Relaxed structures: Sc3As2Se

Films of Sc3As2Se were cut with (001), (010) or (100) faces. Each has the bulk's composition, and bare surfaces. Indices refer to the conventional cell of the ordered crystal (Immm). On the cubic axes of the simpler crystal in which As and Se aren't told apart, (001) is of the type {110}, (010) is of the type {100} and (100) is of the type {110}. The in-plane lattice was held at the bulk's, and all atoms relaxed.

Sc3As2Se (Immm), relaxed in PBEsol:
{"group": "Immm", "cell": {"a": 3.821, "b": 5.403, "c": 11.481}, "sites": [["As", "4j", 0, 0.5, 0.3348], ["Sc", "2a", 0, 0, 0], ["Sc", "4i", 0, 0, 0.3274], ["Se", "2d", 0, 0.5, 0]]}

The (001) surface of Sc3As2Se (Immm), 11.5 Å film, relaxed in r2SCAN:
12
Lattice="3.8654 0.0011 0 -0.0015 5.4642 0 0 0 22.7043" pbc="T T F"
As -0.001 2.732 6.387
Sc 0 0 6.735
Sc 1.932 2.733 8.334
Se 1.933 0.001 8.506
As -0.001 2.732 10.315
Sc 0 0 10.527
Sc 1.932 2.733 12.177
As 1.933 0.001 12.389
Se -0.001 2.732 14.198
Sc 0 0 14.371
Sc 1.932 2.733 15.969
As 1.933 0.001 16.317

The (001) surface of Sc3As2Se (Immm), 11.5 Å film, relaxed in PBEsol:
12
Lattice="3.8213 0.0011 0 -0.0015 5.4025 0 0 0 22.7043" pbc="T T F"
As -0.001 2.701 6.426
Sc 0 0 6.792
Sc 1.91 2.702 8.386
Se 1.911 0.001 8.553
As -0.001 2.701 10.324
Sc 0 0 10.521
Sc 1.91 2.702 12.183
As 1.911 0.001 12.38
Se -0.001 2.701 14.152
Sc 0 0 14.318
Sc 1.91 2.702 15.913
As 1.911 0.001 16.278

The (010) surface of Sc3As2Se (Immm), 10.8 Å film, relaxed in r2SCAN:
24
Lattice="3.8654 0 0 0 11.6219 0 0 0 21.1036" pbc="T T F"
Se 3.862 0 6.308
As 3.862 3.886 6.348
As 3.862 7.736 6.348
Sc 1.929 2.035 6.632
Sc 1.929 5.811 6.591
Sc 1.929 9.587 6.632
Sc 3.862 0 9.142
As 1.929 1.92 9.226
Sc 3.862 3.804 9.169
Se 1.929 5.811 9.218
Sc 3.862 7.818 9.169
As 1.929 9.702 9.226
Se 3.862 0 11.885
Sc 1.929 2.007 11.935
As 3.862 3.891 11.877
As 3.862 7.73 11.877
Sc 1.929 9.615 11.935
Sc 1.929 5.811 11.962
Sc 3.862 0 14.513
Sc 3.862 3.776 14.472
Sc 3.862 7.846 14.472
As 1.929 1.925 14.756
Se 1.929 5.811 14.796
As 1.929 9.696 14.756

The (010) surface of Sc3As2Se (Immm), 10.8 Å film, relaxed in PBEsol:
24
Lattice="3.8213 0 0 0 11.4813 0 0 0 21.1036" pbc="T T F"
Se 3.818 0 6.351
As 3.818 3.838 6.384
As 3.818 7.644 6.384
Sc 1.907 5.741 6.638
Sc 1.907 1.996 6.676
Sc 1.907 9.485 6.676
Sc 3.818 0 9.16
Sc 3.818 3.771 9.178
Se 1.907 5.741 9.239
Sc 3.818 7.711 9.178
As 1.907 1.899 9.25
As 1.907 9.582 9.25
Se 3.818 0 11.865
Sc 1.907 1.97 11.926
As 3.818 3.841 11.854
Sc 1.907 5.741 11.944
As 3.818 7.64 11.854
Sc 1.907 9.511 11.926
Sc 3.818 3.744 14.428
Sc 3.818 7.737 14.428
Sc 3.818 0 14.466
As 1.907 1.903 14.72
As 1.907 9.578 14.72
Se 1.907 5.741 14.753

The (100) surface of Sc3As2Se (Immm), 7.6 Å film, relaxed in r2SCAN:
24
Lattice="11.6219 0 0 0 5.4642 0 0 0 18.7321" pbc="T T F"
As 1.937 5.462 6.309
As 9.685 5.462 6.309
Se 5.811 5.462 6.371
Sc 1.961 2.729 6.73
Sc 9.661 2.729 6.73
Sc 5.811 2.729 6.786
Sc 0 5.462 8.215
Sc 3.794 5.462 8.244
Sc 7.828 5.462 8.244
Se 0 2.729 8.474
As 3.89 2.729 8.478
As 7.732 2.729 8.478
As 1.921 5.462 10.254
Se 5.811 5.462 10.258
As 9.701 5.462 10.254
Sc 2.017 2.729 10.488
Sc 5.811 2.729 10.517
Sc 9.605 2.729 10.488
Sc 0 5.462 11.947
Sc 3.85 5.462 12.002
Sc 7.772 5.462 12.002
Se 0 2.729 12.361
As 3.874 2.729 12.423
As 7.748 2.729 12.423

The (100) surface of Sc3As2Se (Immm), 7.6 Å film, relaxed in PBEsol:
24
Lattice="11.4813 0 0 0 5.4025 0 0 0 18.7321" pbc="T T F"
As 1.911 5.4 6.328
As 9.57 5.4 6.328
Se 5.741 5.4 6.382
Sc 1.929 2.699 6.761
Sc 5.741 2.699 6.796
Sc 9.552 2.699 6.761
Sc 0 5.4 8.242
Sc 3.761 5.4 8.263
Sc 7.72 5.4 8.263
Se 0 2.699 8.508
As 3.845 2.699 8.498
As 7.636 2.699 8.498
As 1.896 5.4 10.235
Se 5.741 5.4 10.224
As 9.586 5.4 10.235
Sc 1.98 2.699 10.469
Sc 5.741 2.699 10.49
Sc 9.502 2.699 10.469
Sc 0 5.4 11.936
Sc 3.812 5.4 11.971
Sc 7.67 5.4 11.971
Se 0 2.699 12.35
As 3.829 2.699 12.404
As 7.652 2.699 12.404
